Relaxed structures: AlTiGeN

Biaxial strain was applied to AlTiGeN in the (0001) plane. Positive strain is tensile. Indices refer to the conventional cell of the ordered crystal (P-6m2). The atoms and the rest of the lattice relaxed, so that the only stress is the imposed one.

AlTiGeN (P-6m2), -1% biaxial strain in the (0001) plane, relaxed in rev-vdW-DF2 (VASP):
{"group": "P-6m2", "cell": {"a": 3.038, "c": 16.227}, "sites": [["Al", "1d", "1/3", "2/3", 0.5], ["Al", "1e", "2/3", "1/3", 0], ["Ge", "2i", "2/3", "1/3", 0.366], ["N", "2g", 0, 0, 0.193], ["Ti", "2h", "1/3", "2/3", 0.1479]]}

AlTiGeN (P-6m2), -2% biaxial strain in the (0001) plane, relaxed in rev-vdW-DF2 (VASP):
{"group": "P-6m2", "cell": {"a": 3.007, "c": 16.27}, "sites": [["Al", "1d", "1/3", "2/3", 0.5], ["Al", "1e", "2/3", "1/3", 0], ["Ge", "2i", "2/3", "1/3", 0.3657], ["N", "2g", 0, 0, 0.1943], ["Ti", "2h", "1/3", "2/3", 0.1476]]}

AlTiGeN (P-6m2), -3% biaxial strain in the (0001) plane, relaxed in rev-vdW-DF2 (VASP):
{"group": "P-6m2", "cell": {"a": 2.977, "c": 16.299}, "sites": [["Al", "1d", "1/3", "2/3", 0.5], ["Al", "1e", "2/3", "1/3", 0], ["Ge", "2i", "2/3", "1/3", 0.3646], ["N", "2g", 0, 0, 0.1956], ["Ti", "2h", "1/3", "2/3", 0.1473]]}

AlTiGeN (P-6m2), -3% biaxial strain in the (0001) plane, other dimensions held, relaxed in rev-vdW-DF2 (VASP):
{"group": "P-6m2", "cell": {"a": 2.977, "c": 16.142}, "sites": [["Al", "1d", "1/3", "2/3", 0.5], ["Al", "1e", "2/3", "1/3", 0], ["Ge", "2i", "2/3", "1/3", 0.3638], ["N", "2g", 0, 0, 0.1969], ["Ti", "2h", "1/3", "2/3", 0.148]]}
